V2Al (P42/mnm)

The starting structure is that of Nb2Al (P4_2/mnm), with Nb replaced by V.

The DFT code relaxed the cell in PBE, with the DFT code's soft PAW datasets, plane waves to 420 eV, Gaussian smearing of 0.1 eV. A copy was also relaxed with the machine-learned potential PET-OMat-S and r2SCAN.

Computing times, on virtual CPUs of a shared Intel Xeon (Granite Rapids) server
Method | k-points | One run
PBE | 3×3×6 | 2.4 min on 1 CPU
r2SCAN | 3×3×6 | 1.9 min on 1 CPU
PET-OMat-S | n/a | under 1 s on 1 CPU
One run is the wall time to compute the 30-atom cell from scratch, at fixed geometry with those k-points, plus any analysis of its bands, orbitals and charges, which differs between methods.

The density of states is a broadened average over interpolated bands, and can be 20% or more from the value at the Fermi level itself.

data_V2Al
_symmetry_space_group_name_H-M 'P42/mnm'
_symmetry_Int_Tables_number 136
_cell_length_a 9.393
_cell_length_b 9.393
_cell_length_c 4.755
_cell_angle_alpha 90
_cell_angle_beta 90
_cell_angle_gamma 90
loop_
_atom_site_label
_atom_site_fract_x
_atom_site_fract_y
_atom_site_fract_z
Al1 0 0 0
Al2 0.0655 0.7346 0
V1 0.3973 0.3973 0
V2 0.1262 0.4664 0
V3 0.1812 0.1812 0.2564

Formation energy (eV/atom): PBE gives −0.187, PET-OMat-S gives −0.161, r2SCAN gives −0.224
Volume per atom (Å³): PBE gives 13.98, PET-OMat-S gives 14.03, r2SCAN gives 13.77
Bulk modulus (GPa): PBE gives 158, PET-OMat-S gives 147
Density of states within 0.4 eV of E_F (states/eV per atom): PBE gives 1.01, r2SCAN gives 0.88
Shear modulus (GPa): PBE gives 82, PET-OMat-S gives 65
Highest phonon at Γ (cm⁻¹): PBE gives 462, PET-OMat-S gives 451

It has no band gap in PBE, and the states at the Fermi level are mainly V d.

At 0 K, PBE finds no imaginary vibration at the zone centre.